Relaxed structures: Cu3SbS4

In Cu3SbS4, every Sb atom was replaced by As or Bi. Each began in the structure of Cu3SbS4, and the atoms and the lattice relaxed within its symmetry.

Cu3SbS4 (I-42m), relaxed in LDA (CP2K):
{"group": "I-42m", "cell": {"a": 5.311, "c": 10.564}, "sites": [["Cu", "2a", 0, 0, 0], ["Cu", "4d", 0, 0.5, 0.25], ["S", "8i", 0.2315, 0.2315, 0.8655], ["Sb", "2b", 0, 0, 0.5]]}

Cu3AsS4 (I-42m), relaxed in LDA (CP2K):
{"group": "I-42m", "cell": {"a": 5.196, "c": 10.34}, "sites": [["As", "2b", 0, 0, 0.5], ["Cu", "2a", 0, 0, 0], ["Cu", "4d", 0, 0.5, 0.25], ["S", "8i", 0.2468, 0.2468, 0.8719]]}

Cu3BiS4 (I-42m), held on the lattice of Cu3SbS4, relaxed in r2SCAN (our DFT code):
{"group": "I-42m", "cell": {"a": 5.372, "c": 10.741}, "sites": [["Bi", "2b", 0, 0, 0.5], ["Cu", "2a", 0, 0, 0], ["Cu", "4d", 0, 0.5, 0.25], ["S", "8i", 0.2203, 0.2203, 0.8613]]}

Cu3BiS4 (I-42m), held on the lattice of Cu3SbS4, relaxed in PBEsol (our DFT code):
{"group": "I-42m", "cell": {"a": 5.339, "c": 10.634}, "sites": [["Bi", "2b", 0, 0, 0.5], ["Cu", "2a", 0, 0, 0], ["Cu", "4d", 0, 0.5, 0.25], ["S", "8i", 0.2184, 0.2184, 0.8602]]}
